Relaxed structures: FeCoPt5

A uniaxial stress strained FeCoPt5 along [0001]. Positive strain is tensile. The atoms and the rest of the lattice relaxed, so that the only stress is the imposed one.

FeCoPt5 (R3m), spin-polarized, relaxed in PBEsol (VASP):
{"group": "R3m", "cell": {"a": 2.714, "c": 46.357}, "sites": [["Co", "3a", 0, 0, 0.2853], ["Fe", "3a", 0, 0, 0.1435], ["Pt", "3a", 0, 0, 0.4319], ["Pt", "3a", 0, 0, 0.5741], ["Pt", "3a", 0, 0, 0.7138], ["Pt", "3a", 0, 0, 0.8554], ["Pt", "3a", 0, 0, 0.9961]]}

FeCoPt5 (R3m), +0.5% uniaxial strain along [0001], spin-polarized, relaxed in PBEsol (VASP):
{"group": "R3m", "cell": {"a": 2.71, "c": 46.589}, "sites": [["Co", "3a", 0, 0, 0.7147], ["Fe", "3a", 0, 0, 0.8565], ["Pt", "3a", 0, 0, 0.004], ["Pt", "3a", 0, 0, 0.1446], ["Pt", "3a", 0, 0, 0.2862], ["Pt", "3a", 0, 0, 0.4259], ["Pt", "3a", 0, 0, 0.5681]]}

FeCoPt5 (R3m), +1% uniaxial strain along [0001], spin-polarized, relaxed in PBEsol (VASP):
{"group": "R3m", "cell": {"a": 2.707, "c": 46.821}, "sites": [["Co", "3a", 0, 0, 0.7147], ["Fe", "3a", 0, 0, 0.8565], ["Pt", "3a", 0, 0, 0.004], ["Pt", "3a", 0, 0, 0.1447], ["Pt", "3a", 0, 0, 0.2862], ["Pt", "3a", 0, 0, 0.4259], ["Pt", "3a", 0, 0, 0.568]]}

FeCoPt5 (R3m), +1.5% uniaxial strain along [0001], spin-polarized, relaxed in PBEsol (VASP):
{"group": "R3m", "cell": {"a": 2.704, "c": 47.053}, "sites": [["Co", "3a", 0, 0, 0.7147], ["Fe", "3a", 0, 0, 0.8565], ["Pt", "3a", 0, 0, 0.0041], ["Pt", "3a", 0, 0, 0.1447], ["Pt", "3a", 0, 0, 0.2862], ["Pt", "3a", 0, 0, 0.4259], ["Pt", "3a", 0, 0, 0.568]]}

FeCoPt5 (R3m), +1.5% uniaxial strain along [0001], other dimensions held, spin-polarized, relaxed in PBEsol (VASP):
{"group": "R3m", "cell": {"a": 2.714, "c": 47.053}, "sites": [["Co", "3a", 0, 0, 0.7147], ["Fe", "3a", 0, 0, 0.8565], ["Pt", "3a", 0, 0, 0.004], ["Pt", "3a", 0, 0, 0.1447], ["Pt", "3a", 0, 0, 0.2862], ["Pt", "3a", 0, 0, 0.4259], ["Pt", "3a", 0, 0, 0.568]]}
